Magnetic moments of Rb2CrVF10 (Pmc21)

The starting structure is that of RbCrF5 (Pmc21), with the Cr on one of its sites replaced by V.

VASP relaxed the atoms and the lattice in PBE+U, with PBE PAW potentials (F, V_pv, Cr_pv, Rb_sv), a 520 eV cutoff, Gaussian smearing of 0.05 eV, U = 3.25 eV on V d, U = 3.7 eV on Cr d and 4×3×2 k-points along the computed cell's own vectors. r2SCAN was run once at that geometry, with no U, from the same starting spins. Its potential for Cr has the 3p shell in the core. The spins are collinear and spin–orbit coupling is left out, so no moment has an orbital part. An atom's moment is the part within a sphere round it, so the atoms' moments needn't add up to the cell's. In a test, such moments on V to Ni lay typically 0.2 to 0.4 μB from measured ordered moments. In a test, a search of spin orders like the one below ended with antiparallel spins for three in four known antiferromagnets, and with parallel ones for seven in eight ferromagnets.

Computing times, on virtual CPUs of a shared Intel Xeon server
Method | k-points | Work | Runs | Total CPU time
PBE+U (VASP) | 4×3×2 | 1 cell of 28 atoms, relaxed | 18 | 58 h
r2SCAN (VASP) | 4×3×2 | 1 cell of 28 atoms, fixed geometry | 1 | 28 h
A total includes any relaxation, mostly from another method's geometry, and further runs for band edges, spin states, other properties or references, whose cells and meshes can differ.

The PBE+U formation energy is against the pure elements, each relaxed by the same method but with no U on V or Cr. It includes the fitted corrections of Wang et al. (2021) that the Materials Project uses: −0.462 eV for each F, −1.700 eV for each V and −1.999 eV for each Cr. In a test on known compounds, such values lay typically 0.05 eV per atom from measured enthalpies, and over 0.18 in one case of ten. It doesn't show whether the crystal is stable against other compounds.

Net spin moment of the 28-atom cell: PBE+U gives 0.00 μB, r2SCAN gives 0.01 μB
Formation energy: PBE+U gives −3.028 eV/atom
Volume: PBE+U gives 16.96 Å³ per atom

In PBE+U the state given has antiparallel spins that cancel, and a gap at the computed k-points. Its spins started with sizes of 3 μB on V and 4 μB on Cr. The crystal was first relaxed from a start with parallel spins, and two other patterns of signs were then tried at that geometry. The lower lay 173 meV per atom of Cr or V below the first state, so it was relaxed in its turn and is the one given. The first had parallel spins, with a net moment of 6.00 μB for this cell. An order that wasn't tried may lie lower. The relaxation kept the symmetry of the atoms and their starting spins. Any distortions of under 0.02 Å were then averaged out.

The crystal is orthorhombic (Pmc21). Its 28-atom cell in fractional coordinates:
a, b, c = 5.711, 7.879, 10.551 Å; α, β, γ = 90°, 90°, 90°
F 0.2693 0.5377 0.9195
F 0.7508 0.7072 0.237
F 0.2252 0.0472 0.24
F 0.7508 0.2928 0.737
F 0.5 0.2405 0.9468
F 0.7748 0.9528 0.74
F 0.5 0.562 0.7027
F 0.2252 0.9528 0.74
F 0 0.8547 0.0718
F 0.7748 0.0472 0.24
F 0.5 0.438 0.2027
F 0.7307 0.4623 0.4195
F 0.2492 0.7072 0.237
F 0 0.8543 0.4116
F 0 0.1453 0.5718
F 0.2492 0.2928 0.737
F 0 0.1457 0.9116
F 0.2693 0.4623 0.4195
F 0.5 0.7595 0.4468
F 0.7307 0.5377 0.9195
V 0.5 0.5835 0.3372
V 0.5 0.4165 0.8372
Cr 0 0.8837 0.2422
Cr 0 0.1163 0.7422
Rb 0.5 0.8747 0.9795
Rb 0.5 0.1253 0.4795
Rb 0 0.3715 0.1267
Rb 0 0.6285 0.6267

Spin moments in μB, in the same order of atoms:
PBE+U: −0.01 0.00 0.00 0.00 0.03 0.00 0.02 0.00 0.02 0.00 −0.02 0.01 0.00 0.02 −0.02 0.00 −0.02 0.01 −0.03 −0.01 0.98 −0.98 −2.02 2.02 0.00 0.00 0.00 0.00
r2SCAN: 0.02 0.00 0.01 0.00 −0.03 −0.01 −0.03 −0.01 −0.02 0.01 0.03 −0.02 0.00 −0.02 0.02 0.00 0.02 −0.02 0.04 0.02 −0.89 0.89 2.05 −2.04 0.00 0.00 0.00 0.00